Relaxed structures: Sn3GeSe8

In Sn3GeSe8, every Se atom was replaced by S or Te. Each began in the structure of Sn3GeSe8, and the atoms and the lattice relaxed within its symmetry.

Sn3GeS8 (P2/m), held on the lattice of Sn3GeSe8, relaxed in rev-vdW-DF2 (VASP):
{"group": "P2/m", "cell": {"a": 6.602, "b": 3.814, "c": 12.106, "beta": 90.17}, "sites": [["Ge", "1a", 0, 0, 0], ["S", "2m", 0.3182, 0, 0.1142], ["S", "2m", 0.3343, 0, 0.62], ["S", "2n", 0.1534, 0.5, 0.887], ["S", "2n", 0.1664, 0.5, 0.3806], ["Sn", "1c", 0, 0, 0.5], ["Sn", "1e", 0.5, 0.5, 0], ["Sn", "1h", 0.5, 0.5, 0.5]]}
